Computed properties of Hf3Pt2PdZnIn2 (Amm2)

The starting structure is a calculated one from the Open Quantum Materials Database.

r2SCAN: meta-GGA DFT (our DFT code), gave the structure
HSE06: hybrid DFT (our DFT code), at the r2SCAN geometry
PBEsol: plane-wave DFT (our DFT code), relaxed for itself
SevenNet-l3i5: machine-learned potential, relaxed for itself

Computing times, on virtual CPUs of a shared AMD EPYC server
Method | k-points | One run
r2SCAN (our DFT code) | 9×5×5 | 2.3 min on 1 CPU
r2SCAN (VASP) | 9×5×5 | not given
PBEsol (our DFT code) | 9×5×5 | 94 s on 1 CPU
r2SCAN+SOC (our DFT code) | 9×5×5 | 3.5 min on 2 CPUs
OFR2 (VASP) | 9×5×5 | not given
HSE06 (our DFT code) | 9×5×5 | 2 min on 8 CPUs
HSE03 (our DFT code) | 9×5×5 | 98 s on 8 CPUs
SevenNet-l3i5 | n/a | under 1 s on 1 CPU
One run is the wall time to compute the 9-atom cell from scratch, at fixed geometry with those k-points, plus any analysis of its bands, orbitals and charges, which differs between methods.

HSE06 tends to make a metal's bands too wide and its moments too large, so a GGA is often nearer to measurement. The density of states is a broadened average over interpolated bands, and can be 20% or more from the value at the Fermi level itself.

The crystal is orthorhombic, Amm2 (No. 38), with a = 3.434 Å, b = 12.946 Å, c = 7.437 Å. Its sites are Zn 2b (1/2, 0, 0.693); Pd 2a (0, 0, 0.437); In 4e (1/2, 0.1319, 0.282); Hf 2a (0, 0, 0.002), 4d (0, 0.3087, 0.126); Pt 4e (1/2, 0.3346, 0.412).

At 0 K, PBEsol finds no imaginary vibration at the zone centre, though SevenNet-l3i5 finds it unstable, with imaginary vibration in a supercell of 36 atoms (down to 43i cm⁻¹).

Formation energy (eV/atom): r2SCAN gives −0.811, PBEsol gives −0.752, SevenNet-l3i5 gives −0.761
Volume per atom (Å³): r2SCAN gives 18.37, PBEsol gives 18.02, SevenNet-l3i5 gives 18.74
Bulk modulus (GPa): PBEsol gives 157, SevenNet-l3i5 gives 135
Density of states at E_F (states/eV per atom): r2SCAN gives 0.27, HSE06 gives 0.20, PBEsol gives 0.29
Shear modulus (GPa): PBEsol gives 71, SevenNet-l3i5 gives 27
Debye temperature from elasticity (K): PBEsol gives 291, SevenNet-l3i5 gives 181
Highest phonon at Γ (cm⁻¹): PBEsol gives 221, SevenNet-l3i5 gives 208

It has no band gap in r2SCAN. It has none in HSE06 or HSE03 either.